Crystal record: CoAgCu2 (R-3m)

This crystal was built from NiAgCu2 (R-3m; itself made from Cu by substitution) by replacing Ni by Co.

Method
VASP relaxed the cell in PBEsol, with PBE PAW potentials (Co, Cu, Ag), a 500 eV cutoff, Gaussian smearing of 0.1 eV. That geometry also served for rSCAN (VASP). A copy was also relaxed with the machine-learned potential PET-OMat-S.

Computing times, on virtual CPUs of a shared server
Method | k-points | One run
PBEsol (VASP) | 15×15×15 | 3.1 min on 4 CPUs
rSCAN (VASP) | 15×15×15 | 13 min on 6 CPUs
PET-OMat-S | n/a | under 1 s on 1 CPU
One run is the wall time to compute the 4-atom cell from scratch, at fixed geometry with those k-points, plus any analysis of its bands, orbitals and charges, which differs between methods.

The plasma energy is the unscreened one, from the bands' slopes on the Fermi surface, which was sampled on a fine grid of its own, and not on the k-mesh. It is not the plasmon's energy, which is shifted by transitions between bands. Among metals that have been measured, Drude fits to optical data mostly come within 10% of such values for simple and noble metals. They are up to about 40% lower for transition metals and their compounds, and lower still for strongly correlated ones. The mean over directions is a root mean square. Bulk CoAgCu2 was computed with parallel spins. At its relaxed geometry under PBEsol, one antiparallel start ends about 125 meV per magnetic atom higher, and no other order was tried.

Structure
The crystal is trigonal (R-3m). Its primitive cell in extended XYZ format, in Å:
4
Lattice="1.3093 2.2677 0 -1.3093 2.2677 0 0 -1.5118 8.4848" pbc="T T T"
Co 0 1.512 4.242
Cu 0 0 6.218
Cu 0 3.024 2.267
Ag 0 0 0

Properties
Formation energy (eV/atom): PBEsol gives 0.208, PET-OMat-S gives 0.201
Spin moment per atom (μB): PBEsol gives 0.39, rSCAN gives 0.46
Volume per atom (Å³): PBEsol gives 12.60, PET-OMat-S gives 13.23
Drude plasma energy (mean over directions), in eV: PBEsol gives 6.50

It has no band gap in PBEsol, and the states at the Fermi level are mainly Co d.

Stability
At 0 K, PET-OMat-S finds no imaginary vibration in a supercell of 64 atoms. In PBEsol it is unstable against its elements.